Relaxed structures: CrSi

Biaxial strain was applied to CrSi in the (111) plane. Positive strain is tensile. The atoms and the rest of the lattice relaxed, so that the only stress is the imposed one.

CrSi (P213), -1.5% biaxial strain in the (111) plane, relaxed in r2SCAN (VASP):
{"group": "R3", "cell": {"a": 6.349, "c": 7.976}, "sites": [["Cr", "3a", 0, 0, 0.8877], ["Cr", "9b", 0.017, 0.7608, 0.3701], ["Si", "3a", 0, 0, 0.5999], ["Si", "9b", 0.1033, 0.4002, 0.8007]]}

CrSi (P213), -1.5% biaxial strain in the (111) plane, relaxed in PBEsol (VASP):
{"group": "R3", "cell": {"a": 6.334, "c": 7.955}, "sites": [["Cr", "3a", 0, 0, 0.8881], ["Cr", "9b", 0.0178, 0.7608, 0.37], ["Si", "3a", 0, 0, 0.5992], ["Si", "9b", 0.1033, 0.3999, 0.8009]]}

CrSi (P213), -1.5% biaxial strain in the (111) plane, relaxed in BEEF-vdW (VASP):
{"group": "R3", "cell": {"a": 6.386, "c": 8.021}, "sites": [["Cr", "3a", 0, 0, 0.888], ["Cr", "9b", 0.0178, 0.7608, 0.3701], ["Si", "3a", 0, 0, 0.5992], ["Si", "9b", 0.1034, 0.4001, 0.8009]]}

CrSi (P213), +1.5% biaxial strain in the (111) plane, relaxed in r2SCAN (VASP):
{"group": "R3", "cell": {"a": 6.542, "c": 7.814}, "sites": [["Cr", "3a", 0, 0, 0.1126], ["Cr", "9b", 0.0888, 0.6827, 0.2952], ["Si", "3a", 0, 0, 0.4038], ["Si", "9b", 0.0352, 0.2695, 0.866]]}

CrSi (P213), +1.5% biaxial strain in the (111) plane, relaxed in PBEsol (VASP):
{"group": "R3", "cell": {"a": 6.527, "c": 7.798}, "sites": [["Cr", "3a", 0, 0, 0.1119], ["Cr", "9b", 0.0895, 0.6834, 0.2955], ["Si", "3a", 0, 0, 0.4037], ["Si", "9b", 0.0358, 0.2696, 0.866]]}

CrSi (P213), +1.5% biaxial strain in the (111) plane, relaxed in BEEF-vdW (VASP):
{"group": "R3", "cell": {"a": 6.581, "c": 7.862}, "sites": [["Cr", "3a", 0, 0, 0.1118], ["Cr", "9b", 0.0895, 0.6834, 0.2955], ["Si", "3a", 0, 0, 0.4037], ["Si", "9b", 0.0358, 0.2698, 0.866]]}

CrSi (P213), +3% biaxial strain in the (111) plane, relaxed in r2SCAN (VASP):
{"group": "R3", "cell": {"a": 6.639, "c": 7.732}, "sites": [["Cr", "3a", 0, 0, 0.1124], ["Cr", "9b", 0.0857, 0.6822, 0.2946], ["Si", "3a", 0, 0, 0.4058], ["Si", "9b", 0.0347, 0.2714, 0.866]]}

CrSi (P213), +3% biaxial strain in the (111) plane, relaxed in PBEsol (VASP):
{"group": "R3", "cell": {"a": 6.624, "c": 7.72}, "sites": [["Cr", "3a", 0, 0, 0.1115], ["Cr", "9b", 0.0869, 0.6829, 0.295], ["Si", "3a", 0, 0, 0.4054], ["Si", "9b", 0.0355, 0.2713, 0.866]]}

CrSi (P213), +3% biaxial strain in the (111) plane, relaxed in BEEF-vdW (VASP):
{"group": "R3", "cell": {"a": 6.678, "c": 7.782}, "sites": [["Cr", "3a", 0, 0, 0.1114], ["Cr", "9b", 0.0869, 0.6828, 0.295], ["Si", "3a", 0, 0, 0.4054], ["Si", "9b", 0.0355, 0.2717, 0.8661]]}

CrSi (P213), +3% biaxial strain in the (111) plane, other dimensions held, relaxed in r2SCAN (VASP):
{"group": "R3", "cell": {"a": 6.639, "c": 7.894}, "sites": [["Cr", "3a", 0, 0, 0.1135], ["Cr", "9b", 0.0873, 0.6812, 0.2948], ["Si", "3a", 0, 0, 0.4045], ["Si", "9b", 0.0354, 0.2699, 0.8659]]}

CrSi (P213), +3% biaxial strain in the (111) plane, other dimensions held, relaxed in PBEsol (VASP):
{"group": "R3", "cell": {"a": 6.624, "c": 7.876}, "sites": [["Cr", "3a", 0, 0, 0.1127], ["Cr", "9b", 0.0884, 0.6822, 0.2951], ["Si", "3a", 0, 0, 0.4043], ["Si", "9b", 0.0361, 0.2699, 0.8659]]}

CrSi (P213), +3% biaxial strain in the (111) plane, other dimensions held, relaxed in BEEF-vdW (VASP):
{"group": "R3", "cell": {"a": 6.678, "c": 7.941}, "sites": [["Cr", "3a", 0, 0, 0.1127], ["Cr", "9b", 0.0883, 0.6821, 0.2951], ["Si", "3a", 0, 0, 0.4044], ["Si", "9b", 0.036, 0.2702, 0.8659]]}
